Relaxed structures: TaW5

In TaW5, a fraction x of the Ta atoms was replaced by Nb. Every composition used one cell of 12 atoms with 2 of these sites, and the atoms and the lattice relaxed.

TaW5 (P-1), relaxed in r2SCAN:
{"group": "P-1", "cell": {"a": 3.182, "b": 5.288, "c": 6.382, "alpha": 107.64, "beta": 90.0, "gamma": 107.49}, "sites": [["Ta", "1a", 0, 0, 0], ["W", "1b", 0, 0, 0.5], ["W", "2i", 0.3314, 0.6628, 0.6633], ["W", "2i", 0.332, 0.664, 0.1686]]}

TaW5 (P-1), relaxed in PBEsol:
{"group": "P-1", "cell": {"a": 3.167, "b": 5.262, "c": 6.35, "alpha": 72.39, "beta": 89.99, "gamma": 72.51}, "sites": [["Ta", "1a", 0, 0, 0], ["W", "1b", 0, 0, 0.5], ["W", "2i", 0.3315, 0.3371, 0.6636], ["W", "2i", 0.3323, 0.3355, 0.1685]]}

TaW5 (P-1), relaxed in HSE06:
{"group": "P-1", "cell": {"a": 3.178, "b": 5.283, "c": 6.37, "alpha": 107.68, "beta": 90.01, "gamma": 107.5}, "sites": [["Ta", "1a", 0, 0, 0], ["W", "1b", 0, 0, 0.5], ["W", "2i", 0.3313, 0.6625, 0.663], ["W", "2i", 0.3318, 0.6635, 0.1688]]}

TaW5 (P-1), relaxed in HISS+SOC:
{"group": "P-1", "cell": {"a": 3.176, "b": 5.282, "c": 6.368, "alpha": 107.56, "beta": 90.05, "gamma": 107.48}, "sites": [["Ta", "1a", 0, 0, 0], ["W", "1b", 0, 0, 0.5], ["W", "2i", 0.3314, 0.6629, 0.663], ["W", "2i", 0.3314, 0.6627, 0.1686]]}

TaNbW10 (P-1), relaxed in PBEsol:
{"group": "P-1", "cell": {"a": 5.263, "b": 6.333, "c": 6.916, "alpha": 103.24, "beta": 110.25, "gamma": 107.51}, "sites": [["Nb", "1a", 0, 0, 0], ["Ta", "1c", 0, 0.5, 0], ["W", "2i", 0.0008, 0.6663, 0.6637], ["W", "2i", 0.0011, 0.166, 0.6638], ["W", "2i", 0.4963, 0.5823, 0.8318], ["W", "2i", 0.4969, 0.0819, 0.8314], ["W", "2i", 0.4993, 0.7496, 0.4992]]}

TaNbW10 (P-1), relaxed in HSE06:
{"group": "P-1", "cell": {"a": 5.28, "b": 6.351, "c": 6.933, "alpha": 103.26, "beta": 110.2, "gamma": 107.48}, "sites": [["Nb", "1a", 0, 0, 0], ["Ta", "1c", 0, 0.5, 0], ["W", "2i", 0.0006, 0.6663, 0.6632], ["W", "2i", 0.001, 0.1657, 0.6634], ["W", "2i", 0.4953, 0.582, 0.8316], ["W", "2i", 0.496, 0.0814, 0.8311], ["W", "2i", 0.4992, 0.7495, 0.4991]]}

TaNbW10 (P-1), relaxed in HISS+SOC:
{"group": "P-1", "cell": {"a": 5.282, "b": 6.35, "c": 6.937, "alpha": 103.26, "beta": 110.26, "gamma": 107.5}, "sites": [["Nb", "1a", 0, 0, 0], ["Ta", "1c", 0, 0.5, 0], ["W", "2i", 0.0002, 0.6662, 0.6631], ["W", "2i", 0.0008, 0.1656, 0.6634], ["W", "2i", 0.4946, 0.5819, 0.8318], ["W", "2i", 0.4956, 0.0813, 0.8312], ["W", "2i", 0.4988, 0.7494, 0.4988]]}

NbW5 (P-1), relaxed in r2SCAN:
{"group": "P-1", "cell": {"a": 3.182, "b": 5.29, "c": 6.383, "alpha": 72.39, "beta": 89.98, "gamma": 72.52}, "sites": [["Nb", "1a", 0, 0, 0], ["W", "1b", 0, 0, 0.5], ["W", "2i", 0.3312, 0.3377, 0.6635], ["W", "2i", 0.3326, 0.3349, 0.1686]]}

NbW5 (P-1), relaxed in PBEsol:
{"group": "P-1", "cell": {"a": 3.166, "b": 5.262, "c": 6.347, "alpha": 107.55, "beta": 90.01, "gamma": 107.49}, "sites": [["Nb", "1a", 0, 0, 0], ["W", "1b", 0, 0, 0.5], ["W", "2i", 0.3312, 0.6626, 0.6639], ["W", "2i", 0.3327, 0.6656, 0.1683]]}

NbW5 (P-1), relaxed in HISS+SOC:
{"group": "P-1", "cell": {"a": 3.174, "b": 5.281, "c": 6.365, "alpha": 107.59, "beta": 90.03, "gamma": 107.48}, "sites": [["Nb", "1a", 0, 0, 0], ["W", "1b", 0, 0, 0.5], ["W", "2i", 0.3312, 0.6625, 0.6635], ["W", "2i", 0.3323, 0.6645, 0.1684]]}
